Relaxed structures: PrOCl

In PrOCl, every Cl atom was replaced by Br or I. Each began in the structure of PrOCl, and the atoms and the lattice relaxed within its symmetry.

PrOBr (P4/nmm), spin-polarized, relaxed in PBE (VASP):
{"group": "P4/nmm", "origin": 2, "cell": {"a": 3.976, "c": 9.01}, "sites": [["Br", "2c", 0.25, 0.25, 0.6837], ["O", "2a", 0.25, 0.75, 0], ["Pr", "2c", 0.25, 0.25, 0.1336]]}

PrOI (P4/nmm), spin-polarized, relaxed in PBE (VASP):
{"group": "P4/nmm", "origin": 2, "cell": {"a": 4.059, "c": 10.14}, "sites": [["I", "2c", 0.25, 0.25, 0.6949], ["O", "2a", 0.25, 0.75, 0], ["Pr", "2c", 0.25, 0.25, 0.1161]]}

PrOBr (P4/nmm), held on the lattice of PrOCl, spin-polarized, relaxed in PBE (VASP):
{"group": "P4/nmm", "origin": 2, "cell": {"a": 4.048, "c": 6.903}, "sites": [["Br", "2c", 0.25, 0.25, 0.6316], ["O", "2a", 0.25, 0.75, 0], ["Pr", "2c", 0.25, 0.25, 0.1663]]}
